Relaxed structures: MoAg

A uniaxial stress strained MoAg along [100]. Positive strain is tensile. Indices refer to the conventional cell of the ordered crystal (Cmmm). On the tetragonal axes of the simpler crystal in which Mo and Ag aren't told apart, [100] is of the type <001>. The atoms and the rest of the lattice relaxed, so that the only stress is the imposed one.

MoAg (Cmmm), -2.4% uniaxial strain along [100], relaxed in PBEsol:
{"group": "Cmmm", "cell": {"a": 3.329, "b": 4.068, "c": 4.653}, "sites": [["Ag", "2c", 0, 0.5, 0.5], ["Mo", "2a", 0, 0, 0]]}

MoAg (Cmmm), -1.2% uniaxial strain along [100], relaxed in PBEsol:
{"group": "Cmmm", "cell": {"a": 3.369, "b": 4.04, "c": 4.629}, "sites": [["Ag", "2c", 0, 0.5, 0.5], ["Mo", "2a", 0, 0, 0]]}

MoAg (Cmmm), +1.2% uniaxial strain along [100], relaxed in PBEsol:
{"group": "Cmmm", "cell": {"a": 3.451, "b": 3.98, "c": 4.585}, "sites": [["Ag", "2c", 0, 0.5, 0.5], ["Mo", "2a", 0, 0, 0]]}

MoAg (Cmmm), +2.4% uniaxial strain along [100], relaxed in PBEsol:
{"group": "Cmmm", "cell": {"a": 3.492, "b": 3.948, "c": 4.567}, "sites": [["Ag", "2c", 0, 0.5, 0.5], ["Mo", "2a", 0, 0, 0]]}

MoAg (Cmmm), +2.4% uniaxial strain along [100], other dimensions held, relaxed in PBEsol:
{"group": "Cmmm", "cell": {"a": 3.492, "b": 4.011, "c": 4.606}, "sites": [["Ag", "2c", 0, 0.5, 0.5], ["Mo", "2a", 0, 0, 0]]}
